Crystal record: Zr6PdSb (Pm-3)

Zr6PdSb was modelled from Ti6PdSb (Pm-3) by replacing Ti by Zr.

How was it computed?
r2SCAN: meta-GGA DFT (our DFT code), gave the structure
HSE06: hybrid DFT (our DFT code), at the r2SCAN geometry
PBEsol: plane-wave DFT (our DFT code), relaxed for itself

Computing times, on virtual CPUs of a shared AMD EPYC server
Method | k-points | One run
r2SCAN (our DFT code) | 7×7×7 | 25 s on 1 CPU
PBEsol (our DFT code) | 7×7×7 | 18 s on 1 CPU
r2SCAN-L (VASP) | 7×7×7 | not given
rSCAN (GPAW) | 7×7×7 | not given
HSE06 (our DFT code) | 6×6×6 | 43 s on 6 CPUs
One run is the wall time to compute the 8-atom cell from scratch, at fixed geometry with those k-points, plus any analysis of its bands, orbitals and charges, which differs between methods.

The resistivity is only the part that phonons cause in a perfect, ordered crystal, by the Boltzmann equation with harmonic phonons and no thermal expansion. In tests, half of 74 compounds measured 1.1 to 2 times r2SCAN's value, or 1.2 to 2.1 times PBEsol's, in part from their defects. A quarter measured more, carbides often several times as much, and a few about a third less than was computed. HSE06 tends to make a metal's bands too wide and its moments too large, so a GGA is often nearer to measurement. The density of states is a broadened average over interpolated bands, and can be 20% or more from the value at the Fermi level itself.

What does the calculation predict?
Property | r2SCAN | HSE06 | PBEsol
Formation energy (eV/atom) | −0.418 | n/a | −0.434
Volume per atom (Å³) | 21.25 | n/a | 20.48
Resistivity from phonons at 300 K (mean over directions), in μΩ cm | 66.0 | n/a | 55.1
Bulk modulus (GPa) | n/a | n/a | 120
Density of states at E_F (states/eV per atom) | 0.83 | 0.62 | 0.79
Shear modulus (GPa) | n/a | n/a | 55

It has no band gap in r2SCAN, and the states at the Fermi level are mainly Zr d. It has none in HSE06 either.

What is known of its stability?
At 0 K, r2SCAN finds no imaginary vibration in a supercell of 64 atoms.

Where are the atoms?
data_Zr6PdSb
_symmetry_space_group_name_H-M 'Pm-3'
_symmetry_Int_Tables_number 200
_cell_length_a 5.54
_cell_length_b 5.54
_cell_length_c 5.54
_cell_angle_alpha 90
_cell_angle_beta 90
_cell_angle_gamma 90
loop_
_atom_site_label
_atom_site_fract_x
_atom_site_fract_y
_atom_site_fract_z
Zr1 0 0.5 0.2425
Pd1 0 0 0
Sb1 0.5 0.5 0.5